Relaxed structures: Co3PtPd

In Co3PtPd, the spins of the Co atoms were started parallel, alternating in sign from one plane of Co to the next, or absent. The atoms, the lattice and the sizes of the moments relaxed in each state.

Co3PtPd (R3m), spins ferromagnetic, relaxed in r2SCAN:
{"group": "R3m", "cell": {"a": 2.645, "c": 31.652}, "sites": [["Co", "3a", 0, 0, 0.6042], ["Co", "3a", 0, 0, 0.7995], ["Co", "3a", 0, 0, 0.9964], ["Pd", "3a", 0, 0, 0.3987], ["Pt", "3a", 0, 0, 0.2012]]}

Co3PtPd (started in R3m), spins alternating (11-20) planes, relaxed in r2SCAN:
{"group": "Cm", "cell": {"a": 4.715, "b": 2.664, "c": 10.67, "beta": 99.01}, "sites": [["Co", "2a", 0.0225, 0, 0.0064], ["Co", "2a", 0.202, 0, 0.6016], ["Co", "2a", 0.3756, 0, 0.1917], ["Pd", "2a", 0.1194, 0.5, 0.8037], ["Pt", "2a", 0.2803, 0.5, 0.3966]]}

Co3PtPd (R3m), no spin, relaxed in r2SCAN:
{"group": "R3m", "cell": {"a": 2.621, "c": 30.966}, "sites": [["Co", "3a", 0, 0, 0.6043], ["Co", "3a", 0, 0, 0.7998], ["Co", "3a", 0, 0, 0.9959], ["Pd", "3a", 0, 0, 0.3984], ["Pt", "3a", 0, 0, 0.2015]]}
